Relaxed structures: ZrNi2Cu

One point defect at a time was put into ZrNi2Cu: Zr-on-Ni antisite; Zr vacancy. The perfect cell has 32 atoms. Its lattice was held, and the atoms relaxed.

A neutral Zr-on-Ni antisite in ZrNi2Cu (I4/mmm), 32-atom cell, relaxed in r2SCAN:
{"group": "I-4m2", "cell": {"a": 7.638, "c": 14.564}, "sites": [["Cu", "8i", 0, 0.2482, 0.6208], ["Cu", "8i", 0, 0.2572, 0.1246], ["Ni", "2a", 0, 0, 0], ["Ni", "2b", 0, 0, 0.5], ["Ni", "2c", 0, 0.5, 0.25], ["Ni", "4e", 0, 0, 0.2487], ["Ni", "4f", 0, 0.5, 0.5017], ["Ni", "8g", 0.2469, 0.2469, 0.5], ["Ni", "8h", 0.2484, 0.2516, 0.25], ["Zr", "2d", 0, 0.5, 0.75], ["Zr", "8i", 0, 0.2357, 0.8823], ["Zr", "8i", 0, 0.2488, 0.3731]]}

A neutral Zr-on-Ni antisite in ZrNi2Cu (I4/mmm), 32-atom cell, relaxed in PBEsol:
{"group": "I-4m2", "cell": {"a": 7.582, "c": 14.54}, "sites": [["Cu", "8i", 0, 0.2482, 0.6211], ["Cu", "8i", 0, 0.2569, 0.1244], ["Ni", "2a", 0, 0, 0], ["Ni", "2b", 0, 0, 0.5], ["Ni", "2c", 0, 0.5, 0.25], ["Ni", "4e", 0, 0, 0.2489], ["Ni", "4f", 0, 0.5, 0.5018], ["Ni", "8g", 0.2473, 0.2473, 0.5], ["Ni", "8h", 0.2476, 0.2524, 0.25], ["Zr", "2d", 0, 0.5, 0.75], ["Zr", "8i", 0, 0.2361, 0.8816], ["Zr", "8i", 0, 0.249, 0.3736]]}

A neutral Zr vacancy in ZrNi2Cu (I4/mmm), 32-atom cell, relaxed in r2SCAN:
{"group": "I4/mmm", "cell": {"a": 7.638, "c": 14.564}, "sites": [["Cu", "4d", 0, 0.5, 0.25], ["Cu", "4e", 0, 0, 0.2515], ["Cu", "8h", 0.2394, 0.2394, 0], ["Ni", "16n", 0, 0.2361, 0.123], ["Ni", "16n", 0, 0.2496, 0.3759], ["Zr", "2b", 0, 0, 0.5], ["Zr", "4c", 0, 0.5, 0], ["Zr", "8f", 0.25, 0.25, 0.25]]}

A neutral Zr vacancy in ZrNi2Cu (I4/mmm), 32-atom cell, relaxed in PBEsol:
{"group": "I4/mmm", "cell": {"a": 7.582, "c": 14.54}, "sites": [["Cu", "4d", 0, 0.5, 0.25], ["Cu", "4e", 0, 0, 0.2514], ["Cu", "8h", 0.2396, 0.2396, 0], ["Ni", "16n", 0, 0.2369, 0.1231], ["Ni", "16n", 0, 0.2498, 0.3758], ["Zr", "2b", 0, 0, 0.5], ["Zr", "4c", 0, 0.5, 0], ["Zr", "8f", 0.25, 0.25, 0.25]]}
